Trigonal SnPtTe4 from first principles

SnPtTe4 was modelled from SnPtSe4 (P-3m1; itself made from SnSe2 by substitution) by replacing Se by Te.

How was it computed?
Structure relaxed by rVV10 in a DFT program. Relaxed separately: r2SCAN+rVV10.

Computing times, on virtual CPUs of a shared Intel Xeon (Granite Rapids) server
Method | k-points | One run
rVV10 | 10×10×3 | 59 s on 1 CPU
r2SCAN+rVV10 | 10×10×3 | 34 s on 1 CPU
HSE03 | 5×5×2 | 83 s on 2 CPUs
One run is the wall time to compute the 6-atom cell from scratch, at fixed geometry with those k-points, plus any analysis of its bands, orbitals and charges, which differs between methods.

The density of states is a broadened average over interpolated bands, and can be 20% or more from the value at the Fermi level itself. rVV10: This metal's shear constants change too much with the k-mesh or smearing to give. The geometry comes from the rVV10 functional, which tends to make lattice constants too large, by up to about 3%.

Where are the atoms?
The crystal is trigonal (P-3m1). Its primitive cell in extended XYZ format, in Å:
6
Lattice="2.1034 -3.6431 0 2.1034 3.6431 0 0 0 11.5236" pbc="T T T"
Te 2.103 1.214 4.413
Te 2.103 -1.214 1.843
Te 2.103 1.214 9.681
Te 2.103 -1.214 7.111
Sn 0 0 0
Pt 0 0 5.762

What does the calculation predict?
Property | Method and value
Formation energy (eV/atom) | rVV10 gives −0.230, r2SCAN+rVV10 gives −0.290
Volume per atom (Å³) | rVV10 gives 29.43, r2SCAN+rVV10 gives 28.07
Bulk modulus (GPa) | rVV10 gives 49
Density of states at E_F (states/eV per atom) | rVV10 gives 0.53, r2SCAN+rVV10 gives 0.39
Highest phonon at Γ (cm⁻¹) | rVV10 gives 151, r2SCAN+rVV10 gives 178

It has no band gap in rVV10, and the states at the Fermi level are mainly Te p.

What is known of its stability?
At 0 K, rVV10 finds no imaginary vibration at the zone centre.